Relaxed structures: WMoSTe3

One point defect at a time was put into WMoSTe3: Mo vacancy; Te vacancy (site 3 of 3); Cu interstitial. The perfect cell has 24 atoms. Its lattice was held, and the atoms relaxed.

A neutral Mo vacancy in WMoSTe3 (P3m1), 24-atom cell, spin-polarized, relaxed in rVV10:
{"group": "P3m1", "cell": {"a": 6.997, "c": 13.778}, "sites": [["Mo", "3d", 0.5076, 0.0152, 0.2785], ["S", "1b", "1/3", "2/3", 0.3759], ["S", "3d", 0.3268, 0.1634, 0.369], ["Te", "1a", 0, 0, 0.6041], ["Te", "1a", 0, 0, 0.8761], ["Te", "1b", "1/3", "2/3", 0.1438], ["Te", "3d", 0.0007, 0.5004, 0.8759], ["Te", "3d", 0.3408, 0.1704, 0.1295], ["Te", "3d", 0.5003, 0.0006, 0.6041], ["W", "1b", "1/3", "2/3", 0.7397], ["W", "3d", 0.333, 0.1665, 0.7402]]}

A neutral Te vacancy (site 3 of 3) in WMoSTe3 (P3m1), 24-atom cell, spin-polarized, relaxed in rVV10:
{"group": "P3m1", "cell": {"a": 6.997, "c": 13.778}, "sites": [["Mo", "1c", "2/3", "1/3", 0.2701], ["Mo", "3d", 0.1669, 0.3338, 0.2709], ["S", "1a", 0, 0, 0.3658], ["S", "3d", 0.006, 0.503, 0.3738], ["Te", "1c", "2/3", "1/3", 0.6064], ["Te", "1c", "2/3", "1/3", 0.877], ["Te", "3d", 0.1663, 0.3326, 0.8779], ["Te", "3d", 0.1665, 0.3331, 0.6059], ["Te", "3d", 0.5006, 0.0012, 0.1321], ["W", "1a", 0, 0, 0.7418], ["W", "3d", 0.001, 0.5005, 0.742]]}

A neutral Cu interstitial in WMoSTe3 (P3m1), 24-atom cell, relaxed in rVV10:
{"group": "P3m1", "cell": {"a": 6.997, "c": 13.778}, "sites": [["Cu", "1a", 0, 0, 0.4617], ["Mo", "1b", "1/3", "2/3", 0.2603], ["Mo", "3d", 0.3371, 0.1686, 0.2608], ["S", "1c", "2/3", "1/3", 0.3669], ["S", "3d", 0.1662, 0.3325, 0.3661], ["Te", "1b", "1/3", "2/3", 0.6038], ["Te", "1b", "1/3", "2/3", 0.8791], ["Te", "1c", "2/3", "1/3", 0.1232], ["Te", "3d", 0.1668, 0.3336, 0.1244], ["Te", "3d", 0.3324, 0.1662, 0.8777], ["Te", "3d", 0.3327, 0.1664, 0.6071], ["W", "1c", "2/3", "1/3", 0.7441], ["W", "3d", 0.1683, 0.3366, 0.7422]]}
